Relaxed structures: Zr2I3Br3

In Zr2I3Br3, every Zr atom was replaced by Ti, Sn or Hf. Each began in the structure of Zr2I3Br3, and the atoms and the lattice relaxed within its symmetry.

Ti2I3Br3 (Pm), held on the lattice of Zr2I3Br3, spin-polarized, relaxed in PBE+D3(BJ) (VASP):
{"group": "Pm", "cell": {"a": 6.827, "b": 6.349, "c": 7.078, "beta": 117.92}, "sites": [["Br", "1a", 0.02, 0, 0.716], ["Br", "1a", 0.7019, 0, 0.9971], ["Br", "1b", 0.2898, 0.5, 0.9849], ["I", "1a", 0.3307, 0, 0.3115], ["I", "1b", 0.676, 0.5, 0.6853], ["I", "1b", 0.9799, 0.5, 0.3089], ["Ti", "2c", 0.0009, 0.2465, 0.9981]]}
